Relaxed structures: TaNbN2

In TaNbN2, every Ta atom was replaced by Ti or Ru. Each began in the structure of TaNbN2, and the atoms and the lattice relaxed within its symmetry.

TaNbN2 (P-3m1), relaxed in PBEsol:
{"group": "P-3m1", "cell": {"a": 2.951, "c": 11.07}, "sites": [["N", "1a", 0, 0, 0], ["N", "1b", 0, 0, 0.5], ["N", "2c", 0, 0, 0.2493], ["Nb", "2d", "1/3", "2/3", 0.6245], ["Ta", "2d", "1/3", "2/3", 0.1256]]}

TaNbN2 (P-3m1), relaxed in r2SCAN:
{"group": "P-3m1", "cell": {"a": 2.959, "c": 11.207}, "sites": [["N", "1a", 0, 0, 0], ["N", "1b", 0, 0, 0.5], ["N", "2c", 0, 0, 0.2489], ["Nb", "2d", "1/3", "2/3", 0.6246], ["Ta", "2d", "1/3", "2/3", 0.1254]]}

TiNbN2 (P-3m1), relaxed in PBEsol:
{"group": "P-3m1", "cell": {"a": 2.94, "c": 10.57}, "sites": [["N", "1a", 0, 0, 0], ["N", "1b", 0, 0, 0.5], ["N", "2c", 0, 0, 0.2424], ["Nb", "2d", "1/3", "2/3", 0.6312], ["Ti", "2d", "1/3", "2/3", 0.1167]]}

TiNbN2 (P-3m1), relaxed in r2SCAN:
{"group": "P-3m1", "cell": {"a": 2.954, "c": 10.675}, "sites": [["N", "1a", 0, 0, 0], ["N", "1b", 0, 0, 0.5], ["N", "2c", 0, 0, 0.2418], ["Nb", "2d", "1/3", "2/3", 0.6314], ["Ti", "2d", "1/3", "2/3", 0.1161]]}

RuNbN2 (P-3m1), unstable to distortion according to a learned potential, relaxed in PBEsol:
{"group": "P-3m1", "cell": {"a": 3.027, "c": 10.408}, "sites": [["N", "1a", 0, 0, 0], ["N", "1b", 0, 0, 0.5], ["N", "2c", 0, 0, 0.252], ["Nb", "2d", "1/3", "2/3", 0.6309], ["Ru", "2d", "1/3", "2/3", 0.1001]]}

RuNbN2 (P-3m1), unstable to distortion according to a learned potential, relaxed in r2SCAN:
{"group": "P-3m1", "cell": {"a": 3.042, "c": 10.534}, "sites": [["N", "1a", 0, 0, 0], ["N", "1b", 0, 0, 0.5], ["N", "2c", 0, 0, 0.2529], ["Nb", "2d", "1/3", "2/3", 0.6314], ["Ru", "2d", "1/3", "2/3", 0.0999]]}

RuNbN2 (P-3m1), held on the lattice of TaNbN2, relaxed in PBEsol:
{"group": "P-3m1", "cell": {"a": 2.951, "c": 11.07}, "sites": [["N", "1a", 0, 0, 0], ["N", "1b", 0, 0, 0.5], ["N", "2c", 0, 0, 0.257], ["Nb", "2d", "1/3", "2/3", 0.6283], ["Ru", "2d", "1/3", "2/3", 0.1036]]}

RuNbN2 (P-3m1), held on the lattice of TaNbN2, relaxed in r2SCAN:
{"group": "P-3m1", "cell": {"a": 2.959, "c": 11.207}, "sites": [["N", "1a", 0, 0, 0], ["N", "1b", 0, 0, 0.5], ["N", "2c", 0, 0, 0.2587], ["Nb", "2d", "1/3", "2/3", 0.6286], ["Ru", "2d", "1/3", "2/3", 0.1051]]}
